Relaxed structures: Ba2SrTi3O9

Hydrostatic pressure was applied to Ba2SrTi3O9. The atoms and the lattice relaxed at each pressure.

Ba2SrTi3O9 (Cmmm), at 5 GPa, relaxed in PBEsol (Quantum ESPRESSO):
{"group": "Cmmm", "cell": {"a": 5.543, "b": 16.607, "c": 3.915}, "sites": [["Ba", "4j", 0, 0.1667, 0.5], ["O", "2d", 0, 0, 0.5], ["O", "4e", 0.25, 0.25, 0], ["O", "4j", 0, 0.3368, 0.5], ["O", "8p", 0.2461, 0.4185, 0], ["Sr", "2c", 0, 0.5, 0.5], ["Ti", "2a", 0, 0, 0], ["Ti", "4i", 0, 0.3351, 0]]}

Ba2SrTi3O9 (Cmmm), at 10 GPa, relaxed in PBEsol (Quantum ESPRESSO):
{"group": "Cmmm", "cell": {"a": 5.5, "b": 16.478, "c": 3.885}, "sites": [["Ba", "4j", 0, 0.1667, 0.5], ["O", "2d", 0, 0, 0.5], ["O", "4e", 0.25, 0.25, 0], ["O", "4j", 0, 0.3368, 0.5], ["O", "8p", 0.2458, 0.4186, 0], ["Sr", "2c", 0, 0.5, 0.5], ["Ti", "2a", 0, 0, 0], ["Ti", "4i", 0, 0.335, 0]]}
